Relaxed structures: ScBi2AlO6

One point defect at a time was put into ScBi2AlO6: O vacancy (next to 1 Al); Sc-on-Bi antisite (site 2 of 2). The perfect cell has 30 atoms. Its lattice was held, and the atoms relaxed.

ScBi2AlO6 (R3), relaxed in PBE (Quantum ESPRESSO):
{"group": "R3", "cell": {"a": 5.595, "c": 14.033}, "sites": [["Al", "3a", 0, 0, 0.2842], ["Bi", "3a", 0, 0, 0.001], ["Bi", "3a", 0, 0, 0.5029], ["O", "9b", 0.0006, 0.4359, 0.5495], ["O", "9b", 0.0288, 0.5801, 0.0425], ["Sc", "3a", 0, 0, 0.7792]]}

A neutral O vacancy (next to 1 Al) in ScBi2AlO6 (R3), 30-atom cell, relaxed in PBE (Quantum ESPRESSO):
29
Lattice="-2.7977 -4.8458 0 2.7977 -4.8458 0 0 0 14.0328" pbc="T T T"
Bi -2.751 -4.827 0.039
O 1.125 -7.516 0.587
O -1.45 -6.886 0.603
O 0.382 -4.997 0.624
Sc 0.014 -3.23 1.599
Bi 0.014 -6.447 2.387
O -1.226 -4.397 3.022
O 1.55 -3.786 3.062
O -0.378 -1.656 3.051
Al 0 -0.055 3.993
Bi 0 -3.299 4.718
O 0.34 -8.312 5.257
O -1.712 -5.957 5.267
O 1.276 -5.335 5.326
Sc -0.057 -6.639 6.238
Bi 2.7 -4.939 7.098
O 1.458 -2.871 7.572
O -1.221 -2.197 7.664
Al 0.032 -3.044 8.758
Bi -0.106 -6.099 9.258
O 1.181 -4.17 9.887
O -1.296 -3.785 9.929
O 0.346 -1.649 9.931
Sc 0.01 -9.576 10.939
Bi -0.004 -3.156 11.771
O -0.334 -8.048 12.4
O 1.626 -5.937 12.399
O -1.191 -5.278 12.429
Al 0.03 -6.434 13.348

A neutral Sc-on-Bi antisite (site 2 of 2) in ScBi2AlO6 (R3), 30-atom cell, relaxed in PBE (Quantum ESPRESSO):
30
Lattice="-2.7977 -4.8458 0 2.7977 -4.8458 0 0 0 14.0328" pbc="T T T"
Bi 0 0 0.003
O 1.098 -7.519 0.596
O -1.465 -6.883 0.596
O 0.367 -4.981 0.596
Sc 0 -3.231 1.604
Bi 0 -6.461 2.388
O -1.212 -4.361 3.06
O 1.585 -3.715 3.06
O -0.373 -1.616 3.06
Al 0 0 4.012
Bi 0 -3.231 4.738
O 0.396 -8.233 5.336
O -1.733 -5.918 5.336
O 1.337 -5.232 5.336
Sc 0 -6.461 6.272
Sc 0 0 6.875
O -0.692 -4.828 7.693
O 1.73 -3.031 7.693
O -1.037 -1.832 7.693
Al 0 -3.231 8.618
Bi 0 -6.461 9.356
O 1.033 -4.349 9.952
O -1.485 -3.566 9.952
O 0.452 -1.777 9.952
Sc 0 0 10.906
Bi 0 -3.231 11.733
O -0.36 -8.081 12.372
O 1.583 -5.962 12.372
O -1.223 -5.339 12.372
Al 0 -6.461 13.341
